Relaxed structures: NbSi2C3

In NbSi2C3, one C atom in 15 (next to 2 Nb and 2 Si) was replaced by B or N. All runs used one cell of 30 atoms, in which the atoms and the lattice relaxed.

NbSi2C3 (Cm), relaxed in r2SCAN (our DFT code):
{"group": "Cm", "cell": {"a": 5.515, "b": 9.758, "c": 3.128, "beta": 124.53}, "sites": [["C", "2a", 0.4512, 0.5, 0.9513], ["C", "4b", 0.0159, 0.3166, 0.0162], ["Nb", "2a", 0.272, 0, 0.771], ["Si", "4b", 0.2474, 0.3313, 0.7476]]}

NbSi2C3 (Cm), relaxed in PBEsol (our DFT code):
{"group": "Cm", "cell": {"a": 5.513, "b": 9.72, "c": 3.12, "beta": 124.45}, "sites": [["C", "2a", 0.456, 0.5, 0.9558], ["C", "4b", 0.0154, 0.318, 0.0158], ["Nb", "2a", 0.267, 0, 0.766], ["Si", "4b", 0.2481, 0.3308, 0.7483]]}

NbSi2C3 (Cm), relaxed in r2SCAN+SOC (our DFT code):
{"group": "Cm", "cell": {"a": 5.514, "b": 9.759, "c": 3.128, "beta": 124.55}, "sites": [["C", "2a", 0.4514, 0.5, 0.9514], ["C", "4b", 0.0159, 0.3166, 0.0163], ["Nb", "2a", 0.272, 0, 0.7707], ["Si", "4b", 0.2474, 0.3313, 0.7476]]}

NbSi2C3 (Cm), relaxed in TM (VASP):
{"group": "Cm", "cell": {"a": 5.487, "b": 9.735, "c": 3.116, "beta": 124.59}, "sites": [["C", "2a", 0.4516, 0.5, 0.9517], ["C", "4b", 0.016, 0.3165, 0.0162], ["Nb", "2a", 0.2716, 0, 0.7706], ["Si", "4b", 0.2475, 0.3312, 0.7476]]}

NbSi2C3 (Cm), relaxed in HSE06 (our DFT code):
{"group": "Cm", "cell": {"a": 5.487, "b": 9.747, "c": 3.126, "beta": 124.72}, "sites": [["C", "2a", 0.453, 0.5, 0.953], ["C", "4b", 0.0145, 0.3168, 0.0146], ["Nb", "2a", 0.275, 0, 0.7749], ["Si", "4b", 0.2465, 0.332, 0.7465]]}

B substituting for C (next to 2 Nb and 2 Si) in NbSi2C3 (Cm), 1 in 15, relaxed in r2SCAN (our DFT code):
30
Lattice="-4.6971 4.9335 -2.2607 -4.6971 -4.9335 -2.2607 -6.2697 0 4.5353" pbc="T T T"
Nb -11.068 0 -3.306
Nb -7.752 0 -3.322
C -7.836 -1.803 -2.216
C -4.704 -1.733 -2.198
C -4.704 1.733 -2.198
C -7.836 1.803 -2.216
Si -9.38 -1.655 -1.152
Si -9.38 1.655 -1.152
Si -3.148 -1.66 -1.13
Si -6.276 -1.642 -1.142
Si -6.276 1.642 -1.142
Si -3.148 1.66 -1.13
C -12.486 0 -0.212
C -9.337 0 -0.239
C -6.304 0 -0.234
C -3.187 0 -0.189
C -9.391 -3.089 0.074
C -6.261 -3.12 0.054
C -9.391 3.089 0.074
C -6.261 3.12 0.054
Si -10.961 -3.178 1.137
Si -7.828 -3.248 1.116
Si -10.961 3.178 1.137
Si -7.828 3.248 1.116
Nb -10.858 0 1.163
Nb -4.846 0 1.305
Nb -7.755 0 1.381
C -7.843 -1.849 2.369
C -7.843 1.849 2.369
B -6.27 0 4.372

B substituting for C (next to 2 Nb and 2 Si) in NbSi2C3 (Cm), 1 in 15, relaxed in PBEsol (our DFT code):
30
Lattice="-4.6854 4.9218 -2.2556 -4.6854 -4.9218 -2.2556 -6.2528 0 4.5226" pbc="T T T"
Nb -11.039 0 -3.285
Nb -7.736 0 -3.314
C -7.812 -1.791 -2.216
C -4.69 -1.721 -2.196
C -4.69 1.721 -2.196
C -7.812 1.791 -2.216
Si -9.357 -1.652 -1.152
Si -9.357 1.652 -1.152
Si -3.139 -1.651 -1.126
Si -6.258 -1.638 -1.14
Si -6.258 1.638 -1.14
Si -3.139 1.651 -1.126
C -12.461 0 -0.21
C -9.303 0 -0.219
C -6.28 0 -0.218
C -3.19 0 -0.17
C -9.368 -3.09 0.068
C -6.245 -3.115 0.054
C -9.368 3.09 0.068
C -6.245 3.115 0.054
Si -10.934 -3.174 1.133
Si -7.809 -3.239 1.114
Si -10.934 3.174 1.133
Si -7.809 3.239 1.114
Nb -10.852 0 1.155
Nb -7.743 0 1.336
Nb -4.8 0 1.297
C -7.824 -1.827 2.351
C -7.824 1.827 2.351
B -6.266 0 4.366

B substituting for C (next to 2 Nb and 2 Si) in NbSi2C3 (Cm), 1 in 15, relaxed in r2SCAN+SOC (our DFT code):
30
Lattice="-4.6969 4.9335 -2.2608 -4.6969 -4.9335 -2.2608 -6.2696 0 4.536" pbc="T T T"
Nb -11.067 0 -3.307
Nb -7.75 0 -3.321
C -7.836 -1.804 -2.216
C -4.704 -1.733 -2.198
C -4.704 1.733 -2.198
C -7.836 1.804 -2.216
Si -9.38 -1.656 -1.152
Si -9.38 1.656 -1.152
Si -3.149 -1.66 -1.13
Si -6.276 -1.642 -1.143
Si -6.276 1.642 -1.143
Si -3.149 1.66 -1.13
C -12.485 0 -0.211
C -9.337 0 -0.24
C -6.305 0 -0.235
C -3.187 0 -0.188
C -9.39 -3.089 0.074
C -6.261 -3.12 0.055
C -9.39 3.089 0.074
C -6.261 3.12 0.055
Si -10.96 -3.178 1.138
Si -7.828 -3.247 1.117
Si -10.96 3.178 1.138
Si -7.828 3.247 1.117
Nb -10.856 0 1.162
Nb -4.848 0 1.304
Nb -7.754 0 1.383
C -7.843 -1.849 2.37
C -7.843 1.849 2.37
B -6.269 0 4.374

B substituting for C (next to 2 Nb and 2 Si) in NbSi2C3 (Cm), 1 in 15, relaxed in TM (VASP):
30
Lattice="-4.6793 4.9397 -2.233 -4.6793 -4.9397 -2.233 -6.2485 0 4.4853" pbc="T T T"
Nb -11.018 0 -3.26
Nb -7.726 0 -3.285
C -7.806 -1.804 -2.193
C -4.691 -1.736 -2.166
C -4.691 1.736 -2.166
C -7.806 1.804 -2.193
Si -3.136 -1.662 -1.115
Si -9.346 -1.65 -1.14
Si -6.257 -1.638 -1.121
Si -9.346 1.65 -1.14
Si -6.257 1.638 -1.121
Si -3.136 1.662 -1.115
C -12.436 0 -0.22
C -9.291 0 -0.23
C -6.285 0 -0.208
C -3.183 0 -0.186
C -6.237 -3.122 0.05
C -6.237 3.122 0.05
C -9.357 -3.081 0.07
C -9.357 3.081 0.07
Si -7.799 -3.257 1.1
Si -10.919 -3.174 1.125
Si -10.919 3.174 1.125
Si -7.799 3.257 1.1
Nb -10.819 0 1.168
Nb -4.811 0 1.311
Nb -7.745 0 1.397
C -7.817 -1.864 2.344
C -7.817 1.864 2.344
B -6.251 0 4.285

B substituting for C (next to 2 Nb and 2 Si) in NbSi2C3 (Cm), 1 in 15, relaxed in HSE06 (our DFT code):
30
Lattice="-4.6935 4.9323 -2.2391 -4.6935 -4.9323 -2.2391 -6.27 0 4.5029" pbc="T T T"
Nb -7.743 0 -3.299
C -7.831 -1.793 -2.2
C -4.708 -1.729 -2.178
C -4.708 1.729 -2.178
C -7.831 1.793 -2.2
Si -3.147 -1.665 -1.125
Si -9.375 -1.648 -1.14
Si -6.276 -1.634 -1.123
Si -9.375 1.648 -1.14
Si -6.276 1.634 -1.123
Si -3.147 1.665 -1.125
C -12.465 0 -0.194
C -9.329 0 -0.218
C -6.303 0 -0.193
C -3.192 0 -0.186
C -6.257 -3.128 0.047
C -6.257 3.128 0.047
C -9.391 -3.087 0.072
C -9.391 3.087 0.072
Si -7.823 -3.256 1.101
Si -10.956 -3.173 1.134
Si -10.956 3.173 1.134
Si -7.823 3.256 1.101
Nb -10.846 0 1.174
Nb -1.683 0 1.195
Nb -4.824 0 1.309
Nb -7.774 0 1.414
C -7.841 -1.859 2.352
C -7.841 1.859 2.352
B -6.261 0 4.337

N substituting for C (next to 2 Nb and 2 Si) in NbSi2C3 (Cm), 1 in 15, relaxed in r2SCAN (our DFT code):
30
Lattice="-4.6539 4.812 -2.3037 -4.6539 -4.812 -2.3037 -6.2123 0 4.6218" pbc="T T T"
Nb -10.647 0 -3.349
Nb -7.944 0 -3.33
C -7.753 -1.761 -2.184
C -4.657 -1.823 -2.22
C -7.753 1.761 -2.184
C -4.657 1.823 -2.22
Si -3.091 -1.641 -1.156
Si -3.091 1.641 -1.156
Si -6.204 -1.658 -1.128
Si -9.32 -1.641 -1.137
Si -9.32 1.641 -1.137
Si -6.204 1.658 -1.128
C -12.468 0 -0.181
C -9.365 0 -0.16
C -6.169 0 -0.162
C -3.029 0 -0.241
C -9.312 -3.079 0.078
C -6.218 -3.068 0.115
C -9.312 3.079 0.078
C -6.218 3.068 0.115
Si -10.863 -3.209 1.107
Si -10.863 3.209 1.107
Si -7.77 -3.207 1.167
Nb -7.793 0 1.196
Nb -4.537 0 1.175
Si -7.77 3.207 1.167
Nb -10.964 0 1.263
C -7.766 -1.751 2.37
C -7.766 1.751 2.37
N -6.21 0 4.203

N substituting for C (next to 2 Nb and 2 Si) in NbSi2C3 (Cm), 1 in 15, relaxed in PBEsol (our DFT code):
30
Lattice="-4.6471 4.7975 -2.2961 -4.6471 -4.7975 -2.2961 -6.2046 0 4.6093" pbc="T T T"
Nb -10.673 0 -3.347
Nb -7.89 0 -3.323
C -4.648 -1.808 -2.217
C -7.744 -1.745 -2.182
C -7.744 1.745 -2.182
C -4.648 1.808 -2.217
Si -3.086 -1.637 -1.154
Si -3.086 1.637 -1.154
Si -9.308 -1.629 -1.127
Si -6.191 -1.645 -1.128
Si -9.308 1.629 -1.127
Si -6.191 1.645 -1.128
C -12.466 0 -0.175
C -6.157 0 -0.15
C -3.01 0 -0.229
C -9.358 0 -0.135
C -9.303 -3.074 0.075
C -6.209 -3.069 0.105
C -9.303 3.074 0.075
C -6.209 3.069 0.105
Si -10.849 -3.199 1.11
Si -10.849 3.199 1.11
Si -7.761 -3.194 1.158
Nb -7.772 0 1.191
Nb -4.53 0 1.177
Si -7.761 3.194 1.158
Nb -10.964 0 1.257
C -7.755 -1.739 2.361
C -7.755 1.739 2.361
N -6.198 0 4.229

N substituting for C (next to 2 Nb and 2 Si) in NbSi2C3 (Cm), 1 in 15, relaxed in r2SCAN+SOC (our DFT code):
30
Lattice="-4.6529 4.8119 -2.3047 -4.6529 -4.8119 -2.3047 -6.211 0 4.624" pbc="T T T"
Nb -10.642 0 -3.352
Nb -7.945 0 -3.333
C -7.752 -1.761 -2.184
C -4.657 -1.823 -2.221
C -7.752 1.761 -2.184
C -4.657 1.823 -2.221
Si -3.09 -1.642 -1.156
Si -3.09 1.642 -1.156
Si -6.203 -1.659 -1.127
Si -9.318 -1.642 -1.137
Si -9.318 1.642 -1.137
Si -6.203 1.659 -1.127
C -12.465 0 -0.181
C -9.362 0 -0.159
C -6.168 0 -0.161
C -3.029 0 -0.243
C -9.31 -3.079 0.078
C -6.217 -3.069 0.116
C -9.31 3.079 0.078
C -6.217 3.069 0.116
Si -10.861 -3.209 1.107
Si -10.861 3.209 1.107
Si -7.768 -3.207 1.168
Nb -7.792 0 1.198
Nb -4.533 0 1.175
Si -7.768 3.207 1.168
Nb -10.963 0 1.262
C -7.765 -1.751 2.371
C -7.765 1.751 2.371
N -6.209 0 4.201

N substituting for C (next to 2 Nb and 2 Si) in NbSi2C3 (Cm), 1 in 15, relaxed in TM (VASP):
30
Lattice="-4.6413 4.7961 -2.2879 -4.6413 -4.7961 -2.2879 -6.1983 0 4.5957" pbc="T T T"
Nb -10.671 0 -3.323
Nb -7.864 0 -3.298
C -7.733 -1.759 -2.168
C -4.643 -1.822 -2.203
C -7.733 1.759 -2.168
C -4.643 1.822 -2.203
Si -3.083 -1.637 -1.153
Si -3.083 1.637 -1.153
Si -9.297 -1.628 -1.125
Si -6.183 -1.645 -1.124
Si -9.297 1.628 -1.125
Si -6.183 1.645 -1.124
C -12.446 0 -0.187
C -6.149 0 -0.165
C -3.011 0 -0.246
C -9.347 0 -0.15
C -9.294 -3.062 0.08
C -6.203 -3.056 0.111
C -9.294 3.062 0.08
C -6.203 3.056 0.111
Si -10.838 -3.198 1.107
Si -10.838 3.198 1.107
Si -7.752 -3.194 1.154
Nb -7.764 0 1.192
Nb -4.523 0 1.18
Si -7.752 3.194 1.154
Nb -10.954 0 1.269
C -7.747 -1.749 2.358
C -7.747 1.749 2.358
N -6.191 0 4.207

N substituting for C (next to 2 Nb and 2 Si) in NbSi2C3 (Cm), 1 in 15, relaxed in HSE06 (our DFT code):
30
Lattice="-4.6377 4.8173 -2.2958 -4.6377 -4.8173 -2.2958 -6.1876 0 4.5996" pbc="T T T"
Nb -10.591 0 -3.317
Nb -7.964 0 -3.345
C -7.721 -1.755 -2.192
C -4.647 -1.833 -2.207
C -7.721 1.755 -2.192
C -4.647 1.833 -2.207
Si -3.077 -1.654 -1.159
Si -9.285 -1.645 -1.154
Si -9.285 1.645 -1.154
Si -3.077 1.654 -1.159
Si -6.196 -1.656 -1.11
Si -6.196 1.656 -1.11
C -3.022 0 -0.254
C -12.403 0 -0.152
C -9.326 0 -0.231
C -6.156 0 -0.132
C -9.277 -3.093 0.06
C -6.202 -3.066 0.109
C -9.277 3.093 0.06
C -6.202 3.066 0.109
Si -10.825 -3.212 1.096
Nb -4.493 0 1.147
Si -10.825 3.212 1.096
Si -7.737 -3.238 1.169
Si -7.737 3.238 1.169
Nb -10.802 0 1.317
Nb -7.851 0 1.253
C -7.737 -1.765 2.351
C -7.737 1.765 2.351
N -6.198 0 4.161
